Relaxed structures: WMoRu6

In WMoRu6, every Mo atom was replaced by Ti, V or Ta. Each began in the structure of WMoRu6, and the atoms and the lattice relaxed within its symmetry.

WMoRu6 (P-6m2), relaxed in GAM (VASP):
{"group": "P-6m2", "cell": {"a": 5.472, "c": 4.37}, "sites": [["Mo", "1b", 0, 0, 0.5], ["Ru", "3j", 0.1667, 0.3334, 0], ["Ru", "3k", 0.001, 0.5005, 0.5], ["W", "1e", "2/3", "1/3", 0]]}

WMoRu6 (P-6m2), relaxed in r2SCAN+D3(BJ)+SOC (our DFT code):
{"group": "P-6m2", "cell": {"a": 5.446, "c": 4.32}, "sites": [["Mo", "1b", 0, 0, 0.5], ["Ru", "3j", 0.1664, 0.3329, 0], ["Ru", "3k", 0.0008, 0.5004, 0.5], ["W", "1e", "2/3", "1/3", 0]]}

WMoRu6 (P-6m2), relaxed in HSE06 (our DFT code):
{"group": "P-6m2", "cell": {"a": 5.433, "c": 4.305}, "sites": [["Mo", "1b", 0, 0, 0.5], ["Ru", "3j", 0.1665, 0.3329, 0], ["Ru", "3k", 0.0015, 0.5007, 0.5], ["W", "1e", "2/3", "1/3", 0]]}

WMoRu6 (P-6m2), relaxed in HSEsol (our DFT code):
{"group": "P-6m2", "cell": {"a": 5.398, "c": 4.28}, "sites": [["Mo", "1b", 0, 0, 0.5], ["Ru", "3j", 0.1666, 0.3332, 0], ["Ru", "3k", 0.0017, 0.5009, 0.5], ["W", "1e", "2/3", "1/3", 0]]}

WTiRu6 (P-6m2), relaxed in r2SCAN (our DFT code):
{"group": "P-6m2", "cell": {"a": 5.488, "c": 4.304}, "sites": [["Ru", "3j", 0.1647, 0.3293, 0], ["Ru", "3k", 0.0005, 0.5002, 0.5], ["Ti", "1b", 0, 0, 0.5], ["W", "1e", "2/3", "1/3", 0]]}

WTiRu6 (P-6m2), relaxed in PBEsol (our DFT code):
{"group": "P-6m2", "cell": {"a": 5.458, "c": 4.291}, "sites": [["Ru", "3j", 0.1648, 0.3295, 0], ["Ru", "3k", 0.0012, 0.5006, 0.5], ["Ti", "1b", 0, 0, 0.5], ["W", "1e", "2/3", "1/3", 0]]}

WTiRu6 (P-6m2), relaxed in GAM (VASP):
{"group": "P-6m2", "cell": {"a": 5.496, "c": 4.35}, "sites": [["Ru", "3j", 0.1651, 0.3301, 0], ["Ru", "3k", 0.0004, 0.5002, 0.5], ["Ti", "1b", 0, 0, 0.5], ["W", "1e", "2/3", "1/3", 0]]}

WTiRu6 (P-6m2), relaxed in r2SCAN+D3(BJ)+SOC (our DFT code):
{"group": "P-6m2", "cell": {"a": 5.466, "c": 4.29}, "sites": [["Ru", "3j", 0.1646, 0.3292, 0], ["Ru", "3k", 0.0005, 0.5003, 0.5], ["Ti", "1b", 0, 0, 0.5], ["W", "1e", "2/3", "1/3", 0]]}

WTiRu6 (P-6m2), relaxed in HSE06 (our DFT code):
{"group": "P-6m2", "cell": {"a": 5.475, "c": 4.256}, "sites": [["Ru", "3j", 0.1647, 0.3295, 0], ["Ru", "3k", 0.5004, 0.0009, 0.5], ["Ti", "1b", 0, 0, 0.5], ["W", "1e", "2/3", "1/3", 0]]}

WTiRu6 (P-6m2), relaxed in HSEsol (our DFT code):
{"group": "P-6m2", "cell": {"a": 5.436, "c": 4.234}, "sites": [["Ru", "3j", 0.1648, 0.3296, 0], ["Ru", "3k", 0.5002, 0.0004, 0.5], ["Ti", "1b", 0, 0, 0.5], ["W", "1e", "2/3", "1/3", 0]]}

WVRu6 (P-6m2), relaxed in GAM (VASP):
{"group": "P-6m2", "cell": {"a": 5.451, "c": 4.335}, "sites": [["Ru", "3j", 0.164, 0.3281, 0], ["Ru", "3k", 0.0019, 0.501, 0.5], ["V", "1b", 0, 0, 0.5], ["W", "1e", "2/3", "1/3", 0]]}

WVRu6 (P-6m2), relaxed in r2SCAN+D3(BJ)+SOC (our DFT code):
{"group": "P-6m2", "cell": {"a": 5.426, "c": 4.274}, "sites": [["Ru", "3j", 0.163, 0.326, 0], ["Ru", "3k", 0.0024, 0.5012, 0.5], ["V", "1b", 0, 0, 0.5], ["W", "1e", "2/3", "1/3", 0]]}

WVRu6 (P-6m2), relaxed in HSE06 (our DFT code):
{"group": "P-6m2", "cell": {"a": 5.427, "c": 4.244}, "sites": [["Ru", "3j", 0.1616, 0.3232, 0], ["Ru", "3k", 0.004, 0.502, 0.5], ["V", "1b", 0, 0, 0.5], ["W", "1e", "2/3", "1/3", 0]]}

WVRu6 (P-6m2), relaxed in HSEsol (our DFT code):
{"group": "P-6m2", "cell": {"a": 5.39, "c": 4.222}, "sites": [["Ru", "3j", 0.1618, 0.3237, 0], ["Ru", "3k", 0.0042, 0.5021, 0.5], ["V", "1b", 0, 0, 0.5], ["W", "1e", "2/3", "1/3", 0]]}

WTaRu6 (P-6m2), relaxed in r2SCAN (our DFT code):
{"group": "P-6m2", "cell": {"a": 5.508, "c": 4.349}, "sites": [["Ru", "3j", 0.1677, 0.3353, 0], ["Ru", "3k", 0.5003, 0.0006, 0.5], ["Ta", "1b", 0, 0, 0.5], ["W", "1e", "2/3", "1/3", 0]]}

WTaRu6 (P-6m2), relaxed in PBEsol (our DFT code):
{"group": "P-6m2", "cell": {"a": 5.478, "c": 4.339}, "sites": [["Ru", "3j", 0.168, 0.3359, 0], ["Ru", "3k", 0.0001, 0.5, 0.5], ["Ta", "1b", 0, 0, 0.5], ["W", "1e", "2/3", "1/3", 0]]}

WTaRu6 (P-6m2), relaxed in GAM (VASP):
{"group": "P-6m2", "cell": {"a": 5.514, "c": 4.394}, "sites": [["Ru", "3j", 0.1676, 0.3352, 0], ["Ru", "3k", 0.0001, 0.5, 0.5], ["Ta", "1b", 0, 0, 0.5], ["W", "1e", "2/3", "1/3", 0]]}

WTaRu6 (P-6m2), relaxed in r2SCAN+D3(BJ)+SOC (our DFT code):
{"group": "P-6m2", "cell": {"a": 5.488, "c": 4.334}, "sites": [["Ru", "3j", 0.1676, 0.3352, 0], ["Ru", "3k", 0.5003, 0.0006, 0.5], ["Ta", "1b", 0, 0, 0.5], ["W", "1e", "2/3", "1/3", 0]]}

WTaRu6 (P-6m2), relaxed in HSE06 (our DFT code):
{"group": "P-6m2", "cell": {"a": 5.494, "c": 4.306}, "sites": [["Ru", "3j", 0.167, 0.334, 0], ["Ru", "3k", 0.5001, 0.0003, 0.5], ["Ta", "1b", 0, 0, 0.5], ["W", "1e", "2/3", "1/3", 0]]}

WTaRu6 (P-6m2), relaxed in HSEsol (our DFT code):
{"group": "P-6m2", "cell": {"a": 5.458, "c": 4.282}, "sites": [["Ru", "3j", 0.1669, 0.3339, 0], ["Ru", "3k", 0.0002, 0.5001, 0.5], ["Ta", "1b", 0, 0, 0.5], ["W", "1e", "2/3", "1/3", 0]]}
